Relaxed structures: NiCu2Al4

One point defect at a time was put into NiCu2Al4: Ni-on-Al antisite (site 2 of 4); Ni-on-Al antisite (site 3 of 4). The perfect cell has 28 atoms. Its lattice was held, and the atoms relaxed.

A neutral Ni-on-Al antisite (site 2 of 4) in NiCu2Al4 (R3m), 28-atom cell, relaxed in PBE (doubtful: the cell, or its vacuum, may be too small for this result):
{"group": "R3m", "cell": {"a": 5.515, "c": 45.115}, "sites": [["Al", "3a", 0, 0, 0.4209], ["Al", "3a", 0, 0, 0.5798], ["Al", "3a", 0, 0, 0.8611], ["Al", "9b", 0.0003, 0.5001, 0.5799], ["Al", "9b", 0.0005, 0.5002, 0.141], ["Al", "9b", 0.0029, 0.5015, 0.8588], ["Al", "9b", 0.1686, 0.3371, 0.7566], ["Cu", "3a", 0, 0, 0.7106], ["Cu", "3a", 0, 0, 0.9983], ["Cu", "9b", 0.0004, 0.5002, 0.9988], ["Cu", "9b", 0.0042, 0.5021, 0.7102], ["Ni", "3a", 0, 0, 0.1421], ["Ni", "3a", 0, 0, 0.2877], ["Ni", "9b", 0.0016, 0.5008, 0.2879]]}

A neutral Ni-on-Al antisite (site 3 of 4) in NiCu2Al4 (R3m), 28-atom cell, relaxed in PBE (doubtful: the cell, or its vacuum, may be too small for this result):
{"group": "R3m", "cell": {"a": 5.515, "c": 45.115}, "sites": [["Al", "3a", 0, 0, 0.1409], ["Al", "3a", 0, 0, 0.422], ["Al", "3a", 0, 0, 0.5812], ["Al", "9b", 0.0032, 0.5016, 0.5786], ["Al", "9b", 0.1667, 0.3335, 0.7553], ["Al", "9b", 0.1668, 0.3335, 0.1943], ["Al", "9b", 0.1679, 0.3358, 0.4764], ["Cu", "3a", 0, 0, 0.7098], ["Cu", "3a", 0, 0, 0.9989], ["Cu", "9b", 0.167, 0.334, 0.3314], ["Cu", "9b", 0.1673, 0.3346, 0.043], ["Ni", "3a", 0, 0, 0.287], ["Ni", "3a", 0, 0, 0.8604], ["Ni", "9b", 0.1708, 0.3416, 0.6209]]}
